Relaxed structures: Nb8V

In Nb8V, a fraction x of the V atoms was replaced by Zr. Every composition used one cell of 18 atoms with 2 of these sites, and the atoms and the lattice relaxed.

Nb8V (C2/m), relaxed in r2SCAN (VASP):
{"group": "C2/m", "cell": {"a": 10.301, "b": 9.824, "c": 3.265, "beta": 107.68}, "sites": [["Nb", "4g", 0, 0.3302, 0], ["Nb", "4i", 0.1698, 0.5, 0.6701], ["Nb", "8j", 0.1619, 0.1619, 0.6616], ["V", "2a", 0, 0, 0]]}

Nb8V (C2/m), relaxed in PBEsol (VASP):
{"group": "C2/m", "cell": {"a": 10.223, "b": 9.727, "c": 3.236, "beta": 108.11}, "sites": [["Nb", "4g", 0, 0.3303, 0], ["Nb", "4i", 0.1697, 0.5, 0.6695], ["Nb", "8j", 0.1623, 0.1622, 0.6622], ["V", "2a", 0, 0, 0]]}

Nb16ZrV (C2/m), relaxed in PBEsol (VASP):
{"group": "C2/m", "cell": {"a": 10.306, "b": 9.798, "c": 6.541, "beta": 108.13}, "sites": [["Nb", "4g", 0, 0.3333, 0], ["Nb", "4h", 0, 0.3319, 0.5], ["Nb", "4i", 0.1669, 0.5, 0.834], ["Nb", "4i", 0.1679, 0.5, 0.3337], ["Nb", "8j", 0.1673, 0.1666, 0.34], ["Nb", "8j", 0.1673, 0.1681, 0.8269], ["V", "2c", 0, 0, 0.5], ["Zr", "2a", 0, 0, 0]]}

Nb8Zr (C2/m), relaxed in r2SCAN (VASP):
{"group": "C2/m", "cell": {"a": 10.537, "b": 10.021, "c": 3.318, "beta": 107.98}, "sites": [["Nb", "4g", 0, 0.3365, 0], ["Nb", "4i", 0.1636, 0.5, 0.6631], ["Nb", "8j", 0.1742, 0.1741, 0.6738], ["Zr", "2a", 0, 0, 0]]}

Nb8Zr (C2/m), relaxed in PBEsol (VASP):
{"group": "C2/m", "cell": {"a": 10.429, "b": 9.908, "c": 3.288, "beta": 108.14}, "sites": [["Nb", "4g", 0, 0.3359, 0], ["Nb", "4i", 0.1641, 0.5, 0.6639], ["Nb", "8j", 0.1732, 0.1732, 0.6731], ["Zr", "2a", 0, 0, 0]]}
